Relaxed structures: SnPb4Se5

A uniaxial stress strained SnPb4Se5 along [1-100]. Positive strain is tensile. Indices refer to the conventional cell of the ordered crystal (R-3m). On the cubic axes of the simpler crystal in which Sn and Pb aren't told apart, [1-100] is of the type <211>. The atoms and the rest of the lattice relaxed, so that the only stress is the imposed one.

SnPb4Se5 (R-3m), relaxed in r2SCAN (VASP):
{"group": "R-3m", "cell": {"a": 4.347, "c": 53.259}, "sites": [["Pb", "6c", 0, 0, 0.2003], ["Pb", "6c", 0, 0, 0.399], ["Se", "3b", 0, 0, 0.5], ["Se", "6c", 0, 0, 0.0993], ["Se", "6c", 0, 0, 0.3015], ["Sn", "3a", 0, 0, 0]]}

SnPb4Se5 (R-3m), -2.4% uniaxial strain along [1-100], relaxed in r2SCAN (VASP):
{"group": "C2/m", "cell": {"a": 7.348, "b": 4.373, "c": 18.115, "beta": 98.54}, "sites": [["Pb", "4i", 0.1008, 0.5, 0.803], ["Pb", "4i", 0.2002, 0, 0.601], ["Se", "2d", 0, 0.5, 0.5], ["Se", "4i", 0.0995, 0, 0.2979], ["Se", "4i", 0.1988, 0.5, 0.0953], ["Sn", "2a", 0, 0, 0]]}

SnPb4Se5 (R-3m), -2.4% uniaxial strain along [1-100], relaxed in PBEsol (VASP):
{"group": "C2/m", "cell": {"a": 7.256, "b": 4.323, "c": 17.895, "beta": 98.66}, "sites": [["Pb", "4i", 0.1007, 0.5, 0.8031], ["Pb", "4i", 0.2002, 0, 0.601], ["Se", "2d", 0, 0.5, 0.5], ["Se", "4i", 0.0995, 0, 0.2978], ["Se", "4i", 0.1987, 0.5, 0.0952], ["Sn", "2a", 0, 0, 0]]}

SnPb4Se5 (R-3m), -1.2% uniaxial strain along [1-100], relaxed in r2SCAN (VASP):
{"group": "C2/m", "cell": {"a": 7.438, "b": 4.358, "c": 18.026, "beta": 98.26}, "sites": [["Pb", "4i", 0.1009, 0.5, 0.803], ["Pb", "4i", 0.2003, 0, 0.601], ["Se", "2d", 0, 0.5, 0.5], ["Se", "4i", 0.0994, 0, 0.2979], ["Se", "4i", 0.1986, 0.5, 0.0953], ["Sn", "2a", 0, 0, 0]]}

SnPb4Se5 (R-3m), -1.2% uniaxial strain along [1-100], relaxed in PBEsol (VASP):
{"group": "C2/m", "cell": {"a": 7.345, "b": 4.304, "c": 17.809, "beta": 98.31}, "sites": [["Pb", "4i", 0.1009, 0.5, 0.8031], ["Pb", "4i", 0.2003, 0, 0.601], ["Se", "2d", 0, 0.5, 0.5], ["Se", "4i", 0.0993, 0, 0.2978], ["Se", "4i", 0.1985, 0.5, 0.0952], ["Sn", "2a", 0, 0, 0]]}

SnPb4Se5 (R-3m), +1.2% uniaxial strain along [1-100], relaxed in r2SCAN (VASP):
{"group": "C2/m", "cell": {"a": 7.619, "b": 4.336, "c": 17.835, "beta": 97.86}, "sites": [["Pb", "4i", 0.1011, 0.5, 0.803], ["Pb", "4i", 0.2004, 0, 0.601], ["Se", "2d", 0, 0.5, 0.5], ["Se", "4i", 0.0992, 0, 0.2979], ["Se", "4i", 0.1983, 0.5, 0.0954], ["Sn", "2a", 0, 0, 0]]}

SnPb4Se5 (R-3m), +1.2% uniaxial strain along [1-100], relaxed in PBEsol (VASP):
{"group": "C2/m", "cell": {"a": 7.524, "b": 4.281, "c": 17.593, "beta": 97.82}, "sites": [["Pb", "4i", 0.1012, 0.5, 0.8031], ["Pb", "4i", 0.2004, 0, 0.601], ["Se", "2d", 0, 0.5, 0.5], ["Se", "4i", 0.0991, 0, 0.2978], ["Se", "4i", 0.1982, 0.5, 0.0952], ["Sn", "2a", 0, 0, 0]]}

SnPb4Se5 (R-3m), +2.4% uniaxial strain along [1-100], relaxed in r2SCAN (VASP):
{"group": "C2/m", "cell": {"a": 7.71, "b": 4.326, "c": 17.743, "beta": 97.71}, "sites": [["Pb", "4i", 0.1012, 0.5, 0.803], ["Pb", "4i", 0.2004, 0, 0.601], ["Se", "2d", 0, 0.5, 0.5], ["Se", "4i", 0.0991, 0, 0.2979], ["Se", "4i", 0.1981, 0.5, 0.0954], ["Sn", "2a", 0, 0, 0]]}

SnPb4Se5 (R-3m), +2.4% uniaxial strain along [1-100], relaxed in PBEsol (VASP):
{"group": "C2/m", "cell": {"a": 7.613, "b": 4.266, "c": 17.505, "beta": 97.55}, "sites": [["Pb", "4i", 0.1012, 0.5, 0.8031], ["Pb", "4i", 0.2004, 0, 0.601], ["Se", "2d", 0, 0.5, 0.5], ["Se", "4i", 0.0992, 0, 0.2978], ["Se", "4i", 0.1982, 0.5, 0.0952], ["Sn", "2a", 0, 0, 0]]}

SnPb4Se5 (R-3m), +2.4% uniaxial strain along [1-100], other dimensions held, relaxed in r2SCAN (VASP):
{"group": "C2/m", "cell": {"a": 7.709, "b": 4.347, "c": 17.938, "beta": 98.24}, "sites": [["Pb", "4i", 0.101, 0.5, 0.803], ["Pb", "4i", 0.2003, 0, 0.601], ["Se", "2d", 0, 0.5, 0.5], ["Se", "4i", 0.0992, 0, 0.2979], ["Se", "4i", 0.1982, 0.5, 0.0955], ["Sn", "2a", 0, 0, 0]]}

SnPb4Se5 (R-3m), +2.4% uniaxial strain along [1-100], other dimensions held, relaxed in PBEsol (VASP):
{"group": "C2/m", "cell": {"a": 7.613, "b": 4.292, "c": 17.703, "beta": 98.24}, "sites": [["Pb", "4i", 0.101, 0.5, 0.8031], ["Pb", "4i", 0.2003, 0, 0.601], ["Se", "2d", 0, 0.5, 0.5], ["Se", "4i", 0.0992, 0, 0.2978], ["Se", "4i", 0.1982, 0.5, 0.0953], ["Sn", "2a", 0, 0, 0]]}
